Sr3Ca5Ru2N8 (P1)

This crystal was built from Ca4TiN4 (P-1) by replacing Ti by Ru, then replacing 37.5% of the Ca by Sr in an ordered pattern.

How was it computed?
r2SCAN: meta-GGA DFT, gave the structure
HSE06: hybrid DFT, relaxed for itself
PBEsol: plane-wave DFT, relaxed for itself

Computing times, on virtual CPUs of a shared AMD EPYC server
Method | k-points | One run
r2SCAN | 6×6×4 | 3.6 min on 2 CPUs
PBEsol | 6×6×4 | 5.3 min on 1 CPU
HSE06 | 6×6×4 | 4.3 min on 8 CPUs
One run is the wall time to compute the 18-atom cell from scratch, at fixed geometry with those k-points, plus any analysis of its bands, orbitals and charges, which differs between methods.

Where are the atoms?
Triclinic, P1 (No. 1), with a = 6.143 Å, b = 6.158 Å, c = 8.772 Å, α = 69.9°, β = 87.5°, γ = 69.9°
N (0.993, 0.801, 0.874), (0.029, 0.196, 0.125), (0.934, 0.241, 0.612), (0.048, 0.796, 0.402), (0.523, 0.924, 0.697), (0.483, 0.075, 0.293), (0.495, 0.320, 0.831), (0.473, 0.661, 0.177)
Ca (0.788, 0.222, 0.350), (0.218, 0.777, 0.652), (0.209, 0.070, 0.875), (0.726, 0.700, 0.521), (0.275, 0.428, 0.061)
Sr (0.802, 0.909, 0.124), (0.274, 0.329, 0.471), (0.732, 0.552, 0.931)
Ru (0.702, 0.113, 0.743), (0.298, 0.887, 0.263)

Ru has 4 N at 1.81 to 2.12 Å.

What is known of its stability?
At 0 K, r2SCAN finds no imaginary vibration at the zone centre.

What does the calculation predict?
Property | r2SCAN | HSE06 | PBEsol
Band gap (eV) | 0.18 | 1.04 | 0.00
Formation energy (eV/atom) | −0.685 | −0.500 | −0.636
Volume per atom (Å³) | 16.20 | 16.20 | 15.77

r2SCAN+SOC in a DFT program has no result, as its electronic state failed the program's own checks.